Crystal record: Sr2Pd2FeRuGe4 (C222)

This crystal was modelled from SrPdRuGe2 (I-4m2) by replacing 50% of the Ru by Fe in an ordered pattern. Under PBEsol, the cell relaxed in another spin state than its last run found. The relaxed state has a net moment of 0.8 μB per cell, against 0.0, and lies 0.008 eV per cell higher.

The geometry is from PBEsol (our DFT code, 420 eV cutoff) under symmetry constraints. Values from the machine-learned potential SevenNet-l3i5 and r2SCAN (our DFT code) follow a separate relaxation.

Computing times, on virtual CPUs of a shared AMD EPYC server
Method | k-points | One run
PBEsol (our DFT code) | 6×6×6 | 4.2 min on 1 CPU
r2SCAN (our DFT code) | 6×6×6 | 1.7 min on 2 CPUs
HSE06 (our DFT code) | 6×6×6 | 1.8 min on 16 CPUs
SevenNet-l3i5 | n/a | under 1 s on 1 CPU
One run is the wall time to compute the 10-atom cell from scratch, at fixed geometry with those k-points, plus any analysis of its bands, orbitals and charges, which differs between methods.

PBEsol: This metal's shear constants change too much with the k-mesh or smearing to give. Bulk Sr2Pd2FeRuGe4 was computed with parallel spins. At its relaxed geometry under PBEsol, the lower of two antiparallel starts ends within 15 meV per magnetic atom, so the true order is left open.

data_Sr2Pd2FeRuGe4
_symmetry_space_group_name_H-M 'C222'
_symmetry_Int_Tables_number 21
_cell_length_a 5.897
_cell_length_b 10.646
_cell_length_c 5.895
_cell_angle_alpha 90
_cell_angle_beta 90
_cell_angle_gamma 90
loop_
_atom_site_label
_atom_site_fract_x
_atom_site_fract_y
_atom_site_fract_z
Ge1 0.2558 0.1193 0.2567
Sr1 0.25 0.75 0.2474
Fe1 0 0.5 0.5
Ru1 0 0 0
Pd1 0 0 0.5
Pd2 0 0.5 0

At 0 K, PBEsol finds no imaginary vibration at the zone centre, though r2SCAN finds it unstable, with imaginary vibration at the zone centre (down to 227i cm⁻¹).

Formation energy (eV/atom): PBEsol gives −0.567, SevenNet-l3i5 gives −0.546
Spin moment per atom (μB): PBEsol gives 0.00, r2SCAN gives 0.27
Volume per atom (Å³): PBEsol gives 18.51, SevenNet-l3i5 gives 19.60
Bulk modulus (GPa): PBEsol gives 76, SevenNet-l3i5 gives 73

It has no band gap in PBEsol, and the states at the Fermi level are mainly Fe d and Ge p. In VASP, PBEsol converged to another spin state. With 8×8×8 k-points in place of 6×6×6, PBEsol converged to another spin state.